Trigonal NaAlTe2 from first principles

NaAlTe2 was built from NaInTe2 (P-3m1) by replacing In by Al.

We optimised the atoms and lattice with plane-wave r2SCAN in VASP, keeping the symmetry. We then ran the hybrid HSE06 (VASP) on the result. For comparison we relaxed it with PBEsol (VASP).

Computing times, on virtual CPUs of a shared Intel Xeon server
Method | k-points | One run
r2SCAN (VASP) | 9×9×5 | not given
PBEsol (VASP) | 9×9×5 | not given
r2SCAN+D3(BJ) (GPAW) | 9×9×5 | 3 min on 2 CPUs
HSE06 (VASP) | 8×8×6 | not given
RPA@r2SCAN (VASP) | n/a | not given
One run is the wall time to compute the 4-atom cell from scratch, at fixed geometry with those k-points, plus any analysis of its bands, orbitals and charges, which differs between methods. HSE06 (VASP) takes its exact exchange from every second k-point along each axis. The RPA's time for a cell covers about twenty starts of its program, on the primitive cell and several k-meshes, which count as one run.

Spin-orbit coupling is left out of the properties listed below, though the crystal holds Te. For the thermal conductivity, force constants were fitted to randomly displaced supercells, with k-meshes of their own, for the phonons' Boltzmann equation with three-phonon, four-phonon and isotope scattering. The crystal is perfect, ordered and at its 0 K volume, and conduction and scattering by electrons are left out. With r2SCAN or PBEsol, half of about 90 measured crystals came within a fifth and nine in ten within a factor of 2, not counting the softest and most anharmonic, for which no value is given. Heat that tunnels between modes is added, by Wigner's formula. Where no program gave Born charges under r2SCAN, PBEsol's were used, which in eleven tests changed a value by up to 4%. A learned potential lacks long-range dipole forces, and is typically 10 to 25% from DFT.

The crystal is trigonal (P-3m1). Its primitive cell in POSCAR format:
NaAlTe2
1.0
4.0905 0 0
-2.0452 3.5425 0
0 0 7.4601
Na Al Te
1 1 2
Direct
0 0 0
0 0 0.5
0.3333 0.6667 0.2927
0.6667 0.3333 0.7073

At 0 K, PBEsol finds no imaginary vibration at the zone centre. The RPA's numerical error is about 5 meV per atom in a crystal with a clear gap and 15 in one without, or at times three times that, so it doesn't resolve smaller differences. In RPA@r2SCAN (VASP), at the r2SCAN geometry, this crystal's formation energy from the elements is −0.839 eV/atom.

Method | Band gap (eV) | Formation energy (eV/atom) | Volume per atom (Å³) | Mean lattice thermal conductivity at 300 K (W/(m K))
r2SCAN | 1.03 | −0.759 | 27.02 | 2.27
HSE06 | 1.29 | n/a | n/a | n/a
PBEsol | 0.62 | −0.617 | 26.61 | 2.37

In r2SCAN the gap is indirect; the valence edge is mainly Te p; the conduction edge is mainly Al s and Te p.

A sample of this composition has been made, with a cell that fits I4/mcm (quoted by Elbaa et al., 2026).